Crystal record: GeCSi4 (P-1)

This crystal was modelled from GeSi2 (C2/m; itself made from Si by substitution) by replacing 50% of the Ge by Sn in an ordered pattern, then replacing Sn by C.

Method
The geometry is from PBEsol (420 eV cutoff) under symmetry constraints. Single-point runs followed with the hybrid HSE06. Values from the machine-learned potential PET-OMAD-S follow a separate relaxation.

Computing times, on virtual CPUs of a shared Intel Xeon (Granite Rapids) server
Method | k-points | One run
PBEsol | 6×6×5 | 2 min on 1 CPU
r2SCAN | 6×6×5 | 8 min on 1 CPU
HSE06 | 3×3×3 | 9.3 min on 1 CPU
PET-OMAD-S | n/a | under 1 s on 1 CPU
One run is the wall time to compute the 12-atom cell from scratch, at fixed geometry with those k-points, plus any analysis of its bands, orbitals and charges, which differs between methods.

The HSE06 k-mesh misses a band edge, which was reached by a step of 0.17 eV along the PBEsol bands. The formation energy's elemental references include diamond-cubic C.

Properties
Method | Band gap (eV) | Formation energy (eV/atom) | Volume per atom (Å³) | Bulk modulus (GPa)
PBEsol | 0.35 | 0.104 | 16.68 | n/a
HSE06 | 1.06 | n/a | n/a | n/a
PET-OMAD-S | n/a | 0.097 | 16.63 | 109

In PBEsol the gap is indirect; the valence edge is mainly Si p; the conduction edge is mainly Si p and Si s. The tight-binding model GFN1-xTB disagrees on the volume per atom, giving 18.20 Å³.

Stability
At 0 K, PET-OMAD-S finds no imaginary vibration at the zone centre. In PBEsol it is unstable against its elements.

Structure
The crystal is triclinic (P-1). Its primitive cell in extended XYZ format, in Å:
12
Lattice="-3.1476 2.8456 4.649 6.2493 0.0095 -0.0531 -1.0035 4.0908 -4.5938" pbc="T T T"
Si 0.426 1.481 1.968
Si 4.712 2.669 -2.654
Si -1.541 6.173 -0.579
Si 3.452 2.731 -0.652
Si 3.847 0.751 0.6
Si -1.561 4.237 0.635
Si 1.583 4.904 -1.992
Si 0.623 1.992 -1.966
C 1.646 3.267 -0.98
C 4.648 4.307 -3.666
Ge -2.832 2.757 3.857
Ge 0.734 3.562 0.793